Relaxed structures from a DFT study of Nb on Mg's site in MgO (Fm-3m)

They can include metastable forms, forms that only their symmetry keeps from distorting, and reference structures, such as a clean host or a free molecule. Many lattices were held, and may come from another functional.

A supercell with the defect (31 Mg, 1 Nb and 32 O atoms, charge +3), relaxed in r2SCAN:
64
Lattice="0 8.3859 0 -8.3859 0 0 0 0 8.3859" pbc="T T T"
O -6.391 0.001 0
Mg -4.194 0.001 0
O -1.997 0.001 0
Nb -0.001 0 0
O -0.001 1.996 0
O -4.194 2.071 0
Mg -6.221 2.167 0
Mg -2.168 2.167 0
O -6.316 4.194 0
Mg -4.194 4.194 0
O -2.071 4.193 0
Mg -0.001 4.193 0
Mg -6.221 6.22 0
Mg -2.168 6.22 0
O -4.194 6.316 0
O -0.001 6.39 0
O -0.001 0 1.996
O -4.194 0.001 2.071
O -6.311 2.076 2.075
Mg -4.194 2.112 2.111
O -2.076 2.076 2.075
Mg -6.276 4.194 2.11
O -4.194 4.194 2.084
Mg -2.111 4.194 2.111
O -0.001 4.193 2.071
O -6.311 6.311 2.075
Mg -4.194 6.276 2.111
O -2.076 6.311 2.075
Mg -6.221 0.001 2.166
Mg -2.168 0.001 2.167
Mg -0.001 2.167 2.166
Mg -0.001 6.22 2.167
O -6.316 0.001 4.193
Mg -4.194 0.001 4.193
O -2.071 0.001 4.193
Mg -0.001 0.001 4.193
Mg -6.276 2.112 4.193
O -4.194 2.085 4.193
Mg -2.111 2.111 4.193
O -0.001 2.071 4.193
O -6.302 4.194 4.193
Mg -4.194 4.194 4.193
O -2.085 4.194 4.193
Mg -0.001 4.193 4.193
Mg -6.276 6.276 4.193
O -4.194 6.302 4.193
Mg -2.111 6.276 4.193
O -0.001 6.316 4.193
Mg -6.221 0.001 6.22
Mg -2.168 0.001 6.219
Mg -0.001 2.167 6.22
Mg -0.001 6.22 6.22
O -4.194 0.001 6.315
O -6.311 2.076 6.311
Mg -4.194 2.111 6.275
O -2.076 2.076 6.311
Mg -6.276 4.194 6.275
O -4.194 4.194 6.301
Mg -2.111 4.193 6.275
O -0.001 4.193 6.315
O -6.311 6.311 6.311
Mg -4.194 6.276 6.275
O -2.076 6.311 6.31
O -0.001 0.001 6.39

A supercell with the defect (107 Mg, 1 Nb and 108 O atoms, charge +3), relaxed in r2SCAN:
216
Lattice="0 12.5789 0 -12.5789 0 0 0 0 12.5789" pbc="T T T"
O -10.586 0 0
Mg -8.314 0 0
O -6.29 0 0
Mg -4.266 0 0
O -1.993 0 0
Nb 0 0 0
O 0 1.993 0
O -8.391 2.08 0
Mg -6.29 2.109 0
O -4.188 2.079 0
Mg -10.403 2.176 0
Mg -2.177 2.176 0
O -10.5 4.188 0
Mg -8.367 4.212 0
O -6.29 4.189 0
Mg -4.212 4.212 0
O -2.08 4.188 0
Mg 0 4.266 0
Mg -10.47 6.29 0
O -8.39 6.29 0
Mg -6.29 6.29 0
O -4.189 6.29 0
Mg -2.109 6.29 0
O 0 6.289 0
Mg 0 8.313 0
O -10.5 8.391 0
Mg -8.367 8.367 0
O -6.29 8.39 0
Mg -4.212 8.367 0
O -2.079 8.391 0
Mg -10.403 10.403 0
Mg -2.176 10.403 0
O -8.392 10.5 0
Mg -6.29 10.47 0
O -4.188 10.5 0
O 0 10.586 0
O 0 0 1.993
O -8.392 0 2.079
Mg -6.29 0 2.109
O -4.188 0 2.079
O -10.507 2.072 2.072
Mg -8.368 2.109 2.108
O -6.29 2.093 2.093
Mg -4.212 2.108 2.108
O -2.072 2.072 2.072
Mg -10.471 4.212 2.108
O -8.393 4.187 2.09
Mg -6.29 4.199 2.103
O -4.186 4.186 2.09
Mg -2.108 4.212 2.108
O 0 4.188 2.079
O -10.487 6.29 2.092
Mg -8.38 6.29 2.103
O -6.29 6.29 2.094
Mg -4.199 6.29 2.103
O -2.093 6.29 2.093
Mg 0 6.29 2.109
Mg -10.471 8.368 2.108
O -8.393 8.393 2.09
Mg -6.29 8.38 2.103
O -4.186 8.393 2.09
Mg -2.108 8.368 2.108
O 0 8.391 2.079
O -10.507 10.507 2.072
Mg -8.368 10.471 2.108
O -6.29 10.487 2.092
Mg -4.212 10.471 2.108
O -2.072 10.507 2.072
Mg -10.403 0 2.176
Mg -2.176 0 2.176
Mg 0 2.176 2.176
Mg 0 10.403 2.176
O -10.5 0 4.187
Mg -8.367 0.001 4.212
O -6.29 0 4.189
Mg -4.212 0 4.212
O -2.079 0 4.188
Mg -10.471 2.109 4.212
O -8.393 2.09 4.186
Mg -6.29 2.103 4.199
O -4.186 2.09 4.186
Mg -2.108 2.108 4.212
O 0 2.08 4.188
O -10.489 4.187 4.186
Mg -8.381 4.198 4.198
O -6.29 4.19 4.19
Mg -4.198 4.198 4.198
O -2.09 4.186 4.186
Mg 0 4.212 4.212
Mg -10.477 6.29 4.199
O -8.389 6.29 4.19
Mg -6.29 6.29 4.197
O -4.19 6.29 4.19
Mg -2.103 6.29 4.199
O 0 6.29 4.189
O -10.49 8.393 4.186
Mg -8.381 8.381 4.198
O -6.29 8.389 4.19
Mg -4.198 8.381 4.198
O -2.09 8.393 4.186
Mg 0 8.367 4.212
Mg -10.471 10.471 4.211
O -8.393 10.489 4.186
Mg -6.29 10.477 4.199
O -4.186 10.489 4.186
Mg -2.108 10.471 4.212
O 0 10.5 4.188
Mg 0 0 4.265
Mg -10.47 0 6.289
O -8.39 0 6.289
Mg -6.29 0 6.289
O -4.189 0 6.289
Mg -2.109 0 6.289
O 0 0 6.289
O -10.487 2.093 6.289
Mg -8.38 2.103 6.29
O -6.29 2.094 6.29
Mg -4.199 2.103 6.29
O -2.093 2.093 6.29
Mg 0 2.109 6.29
Mg -10.476 4.199 6.29
O -8.389 4.19 6.29
Mg -6.29 4.197 6.29
O -4.19 4.19 6.29
Mg -2.103 4.199 6.29
O 0 4.189 6.29
O -10.485 6.29 6.289
Mg -8.382 6.29 6.289
O -6.29 6.29 6.289
Mg -4.197 6.29 6.289
O -2.094 6.29 6.289
Mg 0 6.29 6.289
Mg -10.477 8.38 6.289
O -8.389 8.389 6.289
Mg -6.29 8.382 6.289
O -4.19 8.389 6.289
Mg -2.103 8.38 6.289
O 0 8.39 6.289
O -10.487 10.487 6.289
Mg -8.38 10.477 6.289
O -6.29 10.485 6.289
Mg -4.199 10.477 6.289
O -2.093 10.487 6.289
Mg 0 10.47 6.289
Mg 0 0 8.313
O -10.5 0 8.391
Mg -8.367 0 8.367
O -6.29 0 8.39
Mg -4.212 0 8.367
O -2.079 0 8.391
Mg -10.471 2.108 8.368
O -8.393 2.09 8.393
Mg -6.29 2.103 8.38
O -4.186 2.09 8.393
Mg -2.108 2.108 8.367
O 0 2.079 8.391
O -10.489 4.186 8.393
Mg -8.381 4.198 8.381
O -6.29 4.19 8.389
Mg -4.198 4.198 8.381
O -2.09 4.186 8.393
Mg 0 4.212 8.367
Mg -10.476 6.29 8.38
O -8.389 6.29 8.389
Mg -6.29 6.29 8.382
O -4.19 6.29 8.389
Mg -2.103 6.289 8.38
O 0 6.29 8.39
O -10.489 8.393 8.393
Mg -8.381 8.381 8.381
O -6.29 8.389 8.389
Mg -4.198 8.381 8.381
O -2.09 8.393 8.392
Mg 0 8.367 8.367
Mg -10.471 10.471 8.367
O -8.393 10.489 8.393
Mg -6.29 10.476 8.38
O -4.186 10.489 8.392
Mg -2.108 10.471 8.367
O 0 10.5 8.391
Mg -10.403 0 10.403
Mg -2.177 0 10.403
Mg 0 2.176 10.403
Mg 0 10.403 10.403
O -8.392 0 10.5
Mg -6.29 0 10.47
O -4.188 0 10.499
O -10.507 2.072 10.507
Mg -8.367 2.108 10.471
O -6.29 2.093 10.486
Mg -4.212 2.108 10.471
O -2.072 2.072 10.507
Mg -10.471 4.212 10.471
O -8.393 4.186 10.489
Mg -6.29 4.199 10.476
O -4.186 4.186 10.489
Mg -2.108 4.212 10.471
O 0 4.188 10.5
O -10.487 6.29 10.486
Mg -8.38 6.29 10.476
O -6.29 6.29 10.485
Mg -4.199 6.289 10.476
O -2.093 6.29 10.486
Mg 0 6.289 10.47
Mg -10.471 8.367 10.471
O -8.393 8.393 10.489
Mg -6.29 8.38 10.476
O -4.186 8.393 10.489
Mg -2.108 8.367 10.47
O 0 8.391 10.499
O -10.507 10.507 10.507
Mg -8.368 10.471 10.471
O -6.29 10.487 10.486
Mg -4.212 10.471 10.471
O -2.072 10.507 10.507
O 0 0 10.586

A supercell with the defect (31 Mg, 1 Nb and 32 O atoms, charge +3), relaxed in HSE06 with r2SCAN's correction to the forces for the k-mesh:
64
Lattice="0 8.3936 0 -8.3936 0 0 0 0 8.3936" pbc="T T T"
O -6.41 0.001 0
Mg -4.198 0.001 0
O -1.986 0.001 0
Nb -0.001 0 0
O -0.001 1.985 0
O -4.198 2.072 0
Mg -6.227 2.168 0
Mg -2.169 2.168 0
O -6.324 4.197 0
Mg -4.198 4.197 0
O -2.072 4.197 0
Mg -0.001 4.197 0
Mg -6.227 6.226 0
Mg -2.169 6.226 0
O -4.198 6.324 0
O -0.001 6.41 0
O -0.001 0.001 1.985
O -4.198 0.001 2.071
O -6.317 2.078 2.077
Mg -4.198 2.113 2.112
O -2.078 2.078 2.077
Mg -6.282 4.197 2.112
O -4.198 4.198 2.086
Mg -2.113 4.197 2.112
O -0.001 4.197 2.071
O -6.317 6.317 2.077
Mg -4.198 6.282 2.112
O -2.078 6.317 2.077
Mg -6.227 0.001 2.168
Mg -2.169 0.001 2.168
Mg -0.001 2.168 2.168
Mg -0.001 6.226 2.168
O -6.324 0.001 4.197
Mg -4.198 0.001 4.197
O -2.072 0.001 4.197
Mg -0.001 0.001 4.197
Mg -6.282 2.113 4.197
O -4.198 2.087 4.197
Mg -2.113 2.113 4.197
O -0.001 2.072 4.197
O -6.309 4.198 4.197
Mg -4.198 4.198 4.197
O -2.087 4.198 4.197
Mg -0.001 4.197 4.197
Mg -6.282 6.282 4.197
O -4.198 6.309 4.197
Mg -2.113 6.282 4.197
O -0.001 6.324 4.197
Mg -6.227 0.001 6.226
Mg -2.169 0.001 6.226
Mg -0.001 2.168 6.226
Mg -0.001 6.226 6.226
O -4.198 0.001 6.323
O -6.317 2.078 6.316
Mg -4.198 2.113 6.281
O -2.078 2.078 6.316
Mg -6.282 4.197 6.281
O -4.198 4.198 6.308
Mg -2.113 4.197 6.281
O -0.001 4.197 6.323
O -6.317 6.317 6.316
Mg -4.198 6.282 6.281
O -2.078 6.317 6.316
O -0.001 0.001 6.409

A supercell with the defect (31 Mg, 1 Nb and 32 O atoms, charge +3), relaxed in PBEsol with r2SCAN's correction to the forces for the k-mesh:
64
Lattice="0 8.4158 0 -8.4158 0 0 0 0 8.4158" pbc="T T T"
O -6.422 0 0
Mg -4.209 0.001 0
O -1.997 0.001 0
Nb -0.001 0 0
O -0.001 1.996 0
O -4.209 2.077 0
Mg -6.245 2.171 0
Mg -2.172 2.172 0
O -6.34 4.208 0
Mg -4.209 4.208 0
O -2.077 4.208 0
Mg -0.001 4.208 0
Mg -6.245 6.245 0
Mg -2.172 6.245 0
O -4.209 6.34 0
O -0.001 6.421 0
O -0.001 0.001 1.996
O -4.209 0.001 2.076
O -6.335 2.083 2.082
Mg -4.209 2.118 2.117
O -2.083 2.083 2.082
Mg -6.299 4.209 2.117
O -4.209 4.209 2.091
Mg -2.118 4.209 2.117
O -0.001 4.208 2.076
O -6.335 6.335 2.082
Mg -4.209 6.299 2.117
O -2.083 6.335 2.082
Mg -6.245 0.001 2.171
Mg -2.172 0.001 2.171
Mg -0.001 2.172 2.171
Mg -0.001 6.245 2.171
O -6.34 0.001 4.208
Mg -4.209 0.001 4.208
O -2.077 0.001 4.208
Mg -0.001 0.001 4.208
Mg -6.299 2.118 4.208
O -4.209 2.093 4.208
Mg -2.118 2.118 4.208
O -0.001 2.077 4.208
O -6.325 4.209 4.208
Mg -4.209 4.209 4.208
O -2.092 4.209 4.208
Mg -0.001 4.208 4.208
Mg -6.299 6.299 4.208
O -4.209 6.325 4.208
Mg -2.118 6.299 4.208
O -0.001 6.34 4.208
Mg -6.246 0.001 6.245
Mg -2.172 0.001 6.245
Mg -0.001 2.171 6.245
Mg -0.001 6.245 6.245
O -4.209 0.001 6.339
O -6.335 2.083 6.334
Mg -4.209 2.118 6.298
O -2.083 2.083 6.334
Mg -6.299 4.209 6.298
O -4.209 4.209 6.324
Mg -2.118 4.208 6.298
O -0.001 4.208 6.339
O -6.335 6.335 6.334
Mg -4.209 6.299 6.298
O -2.083 6.335 6.334
O -0.001 0 6.421
